NaBrF4 (I-4)

This crystal was modelled from LiBrF4 (I-4) by replacing Li by Na.

Method
Structure relaxed by PBEsol in our DFT code. Also run on that structure: the hybrid HSE06 (our DFT code), r2SCAN (Quantum ESPRESSO) and TASK (VASP).

Computing times, on virtual CPUs of a shared AMD EPYC server
Method | k-points | One run
PBEsol (our DFT code) | 7×7×7 | 30 s on 1 CPU
r2SCAN (Quantum ESPRESSO) | 7×7×7 | not given
TASK (VASP) | 7×7×7 | not given
HSE06 (our DFT code) | 4×4×4 | 36 s on 1 CPU
HSE12 (our DFT code) | 4×4×4 | 53 s on 1 CPU
RPA@r2SCAN (VASP) | n/a | not given
One run is the wall time to compute the 6-atom cell from scratch, at fixed geometry with those k-points, plus any analysis of its bands, orbitals and charges, which differs between methods. The RPA's time for a cell covers about twenty starts of its program, on the primitive cell and several k-meshes, which count as one run.

A machine-learned potential finds that this structure, once disturbed, distorts and gains at least 27 meV per atom. Relaxed with PBEsol (Quantum ESPRESSO) in place of PBEsol (our DFT code), this cell has proportions that differ by 12%, so its geometry is uncertain. The formation energy's elemental references include the Br2 molecule. TASK is a meta-GGA for band gaps, whose exchange depends strongly on the kinetic energy density, with LDA correlation.

Structure
Tetragonal, I-4 (No. 82), with a = 7.264 Å, c = 4.565 Å
Na 2a (0, 0, 0)
F 8g (0.421, 0.251, 0.245)
Br 2d (1/2, 0, 1/4)

Na has 4 F at 2.23 Å; Br has 4 F at 1.91 Å.

Properties
Band gap (eV): PBEsol gives 3.42, HSE06 gives 5.26, r2SCAN gives 3.88, TASK gives 4.56
Formation energy (eV/atom): PBEsol gives −1.626
Volume per atom (Å³): PBEsol gives 20.07
Mean static permittivity: PBEsol gives 4.4
Harmonic-mean electron mass (m_e): PBEsol gives 2.111, r2SCAN gives 2.142, TASK gives 4.052
Long-wavelength refractive index: PBEsol gives 1.41
Highest TO phonon at Γ (cm⁻¹): PBEsol gives 526

In PBEsol the gap is indirect; the valence edge is mainly Br p and F p; the conduction edge is mainly Br p and F p. In Quantum ESPRESSO, PBEsol gives a volume per atom of 19.02 Å³. PBEsol in the program VASP has no result, as it relaxes the crystal to another structure. Local-orbital rev-vdW-DF2 in the program CP2K has no result, as it relaxes the crystal to another structure. The cohesive energies that follow leave out zero-point motion and spin-orbit coupling. Auxiliary-field quantum Monte Carlo (AFQMC, in our DFT code with VASP) gives a cohesive energy of 2.49 ± 0.10 eV/atom at the PBEsol geometry, while PBEsol gives 2.96, r2SCAN gives 2.56, Hartree-Fock gives 0.97 and the RPA on Hartree-Fock's orbitals gives 2.15.

Stability
At 0 K, PBEsol finds almost no stiffness against one strain. The RPA's numerical error is about 5 meV per atom in a crystal with a clear gap and 15 in one without, or at times three times that, so it doesn't resolve smaller differences. In RPA@r2SCAN (VASP), at the PBEsol geometry and so with some strain energy, this crystal's formation energy from the elements is −1.530 eV/atom.